Relaxed structures: Sc3GaAl3N7

A uniaxial stress strained Sc3GaAl3N7 along [1-100]. Positive strain is tensile. The atoms and the rest of the lattice relaxed, so that the only stress is the imposed one.

Sc3GaAl3N7 (R3m), relaxed in PBEsol (VASP):
{"group": "R3m", "cell": {"a": 3.03, "c": 51.305}, "sites": [["Al", "3a", 0, 0, 0.0007], ["Al", "3a", 0, 0, 0.1414], ["Al", "3a", 0, 0, 0.4295], ["Ga", "3a", 0, 0, 0.5711], ["N", "3a", 0, 0, 0.0743], ["N", "3a", 0, 0, 0.2145], ["N", "3a", 0, 0, 0.3561], ["N", "3a", 0, 0, 0.4967], ["N", "3a", 0, 0, 0.6454], ["N", "3a", 0, 0, 0.7855], ["N", "3a", 0, 0, 0.9276], ["Sc", "3a", 0, 0, 0.2863], ["Sc", "3a", 0, 0, 0.7152], ["Sc", "3a", 0, 0, 0.8558]]}

Sc3GaAl3N7 (R3m), -1% uniaxial strain along [1-100], relaxed in r2SCAN (VASP):
{"group": "Cm", "cell": {"a": 5.205, "b": 3.046, "c": 17.296, "beta": 96.07}, "sites": [["Al", "2a", 0.0012, 0, 0.0025], ["Al", "2a", 0.1397, 0, 0.4237], ["Al", "2a", 0.4311, 0, 0.289], ["Ga", "2a", 0.0708, 0.5, 0.713], ["N", "2a", 0.0769, 0, 0.2237], ["N", "2a", 0.1471, 0.5, 0.9368], ["N", "2a", 0.2154, 0, 0.6435], ["N", "2a", 0.2854, 0.5, 0.3564], ["N", "2a", 0.3553, 0, 0.0681], ["N", "2a", 0.4259, 0.5, 0.7825], ["N", "2a", 0.494, 0, 0.4891], ["Sc", "2a", 0.2161, 0.5, 0.1458], ["Sc", "2a", 0.2865, 0, 0.859], ["Sc", "2a", 0.3547, 0.5, 0.567]]}

Sc3GaAl3N7 (R3m), -1% uniaxial strain along [1-100], relaxed in PBEsol (VASP):
{"group": "Cm", "cell": {"a": 5.196, "b": 3.04, "c": 17.221, "beta": 96.06}, "sites": [["Al", "2a", 0.0009, 0, 0.0022], ["Al", "2a", 0.1403, 0, 0.4243], ["Al", "2a", 0.4309, 0, 0.2886], ["Ga", "2a", 0.0707, 0.5, 0.7131], ["N", "2a", 0.0764, 0, 0.2229], ["N", "2a", 0.1465, 0.5, 0.9362], ["N", "2a", 0.2156, 0, 0.6434], ["N", "2a", 0.2856, 0.5, 0.3564], ["N", "2a", 0.3553, 0, 0.0682], ["N", "2a", 0.4258, 0.5, 0.7829], ["N", "2a", 0.4948, 0, 0.49], ["Sc", "2a", 0.2158, 0.5, 0.1455], ["Sc", "2a", 0.2861, 0, 0.8589], ["Sc", "2a", 0.3553, 0.5, 0.5674]]}

Sc3GaAl3N7 (R3m), +1% uniaxial strain along [1-100], relaxed in r2SCAN (VASP):
{"group": "Cm", "cell": {"a": 5.31, "b": 3.025, "c": 17.24, "beta": 95.52}, "sites": [["Al", "2a", 0.0004, 0, 0.0024], ["Al", "2a", 0.1428, 0, 0.4239], ["Al", "2a", 0.4281, 0, 0.2889], ["Ga", "2a", 0.0713, 0.5, 0.713], ["N", "2a", 0.072, 0, 0.2235], ["N", "2a", 0.144, 0.5, 0.9367], ["N", "2a", 0.2134, 0, 0.6435], ["N", "2a", 0.2855, 0.5, 0.3564], ["N", "2a", 0.3569, 0, 0.0681], ["N", "2a", 0.4294, 0.5, 0.7826], ["N", "2a", 0.4989, 0, 0.4893], ["Sc", "2a", 0.2144, 0.5, 0.1457], ["Sc", "2a", 0.2862, 0, 0.8589], ["Sc", "2a", 0.3567, 0.5, 0.5671]]}

Sc3GaAl3N7 (R3m), +1% uniaxial strain along [1-100], relaxed in PBEsol (VASP):
{"group": "Cm", "cell": {"a": 5.301, "b": 3.021, "c": 17.162, "beta": 95.56}, "sites": [["Al", "2a", 0.0006, 0, 0.0022], ["Al", "2a", 0.1426, 0, 0.4244], ["Al", "2a", 0.4281, 0, 0.2885], ["Ga", "2a", 0.0714, 0.5, 0.7132], ["N", "2a", 0.072, 0, 0.2227], ["N", "2a", 0.1441, 0.5, 0.936], ["N", "2a", 0.2132, 0, 0.6434], ["N", "2a", 0.2853, 0.5, 0.3565], ["N", "2a", 0.357, 0, 0.0683], ["N", "2a", 0.4297, 0.5, 0.783], ["N", "2a", 0.4987, 0, 0.4902], ["Sc", "2a", 0.2145, 0.5, 0.1454], ["Sc", "2a", 0.2864, 0, 0.8588], ["Sc", "2a", 0.3565, 0.5, 0.5676]]}

Sc3GaAl3N7 (R3m), +2% uniaxial strain along [1-100], relaxed in r2SCAN (VASP):
{"group": "Cm", "cell": {"a": 5.363, "b": 3.016, "c": 17.214, "beta": 95.17}, "sites": [["Al", "2a", 0, 0, 0.0023], ["Al", "2a", 0.1443, 0, 0.4239], ["Al", "2a", 0.4267, 0, 0.2889], ["Ga", "2a", 0.0715, 0.5, 0.713], ["N", "2a", 0.0015, 0.5, 0.4894], ["N", "2a", 0.0693, 0, 0.2234], ["N", "2a", 0.1422, 0.5, 0.9366], ["N", "2a", 0.2122, 0, 0.6435], ["N", "2a", 0.2854, 0.5, 0.3564], ["N", "2a", 0.358, 0, 0.0681], ["N", "2a", 0.4314, 0.5, 0.7826], ["Sc", "2a", 0.2136, 0.5, 0.1457], ["Sc", "2a", 0.2861, 0, 0.8589], ["Sc", "2a", 0.3577, 0.5, 0.5672]]}

Sc3GaAl3N7 (R3m), +2% uniaxial strain along [1-100], relaxed in PBEsol (VASP):
{"group": "Cm", "cell": {"a": 5.354, "b": 3.012, "c": 17.134, "beta": 95.24}, "sites": [["Al", "2a", 0.0004, 0, 0.0021], ["Al", "2a", 0.1437, 0, 0.4244], ["Al", "2a", 0.4267, 0, 0.2885], ["Ga", "2a", 0.0718, 0.5, 0.7132], ["N", "2a", 0.0008, 0.5, 0.4903], ["N", "2a", 0.0696, 0, 0.2226], ["N", "2a", 0.1428, 0.5, 0.936], ["N", "2a", 0.2119, 0, 0.6433], ["N", "2a", 0.2852, 0.5, 0.3565], ["N", "2a", 0.358, 0, 0.0683], ["N", "2a", 0.4317, 0.5, 0.783], ["Sc", "2a", 0.2138, 0.5, 0.1454], ["Sc", "2a", 0.2865, 0, 0.8588], ["Sc", "2a", 0.3571, 0.5, 0.5676]]}

Sc3GaAl3N7 (R3m), +2% uniaxial strain along [1-100], other dimensions held, relaxed in r2SCAN (VASP):
{"group": "Cm", "cell": {"a": 5.363, "b": 3.036, "c": 17.271, "beta": 95.94}, "sites": [["Al", "2a", 0.1439, 0, 0.424], ["Al", "2a", 0.4278, 0, 0.2889], ["Al", "2a", 0.4995, 0.5, 0.0023], ["Ga", "2a", 0.0717, 0.5, 0.713], ["N", "2a", 0.0006, 0.5, 0.4895], ["N", "2a", 0.0711, 0, 0.2234], ["N", "2a", 0.1427, 0.5, 0.9365], ["N", "2a", 0.2146, 0, 0.6435], ["N", "2a", 0.2859, 0.5, 0.3564], ["N", "2a", 0.3564, 0, 0.0681], ["N", "2a", 0.4287, 0.5, 0.7826], ["Sc", "2a", 0.2137, 0.5, 0.1457], ["Sc", "2a", 0.285, 0, 0.8589], ["Sc", "2a", 0.3585, 0.5, 0.5672]]}

Sc3GaAl3N7 (R3m), +2% uniaxial strain along [1-100], other dimensions held, relaxed in PBEsol (VASP):
{"group": "Cm", "cell": {"a": 5.353, "b": 3.03, "c": 17.194, "beta": 95.96}, "sites": [["Al", "2a", 0.1438, 0, 0.4245], ["Al", "2a", 0.4279, 0, 0.2884], ["Al", "2a", 0.4996, 0.5, 0.0021], ["Ga", "2a", 0.0717, 0.5, 0.7132], ["N", "2a", 0.0005, 0.5, 0.4904], ["N", "2a", 0.0712, 0, 0.2226], ["N", "2a", 0.1428, 0.5, 0.9359], ["N", "2a", 0.2145, 0, 0.6434], ["N", "2a", 0.2858, 0.5, 0.3565], ["N", "2a", 0.3564, 0, 0.0683], ["N", "2a", 0.4289, 0.5, 0.783], ["Sc", "2a", 0.2138, 0.5, 0.1454], ["Sc", "2a", 0.285, 0, 0.8587], ["Sc", "2a", 0.3583, 0.5, 0.5677]]}
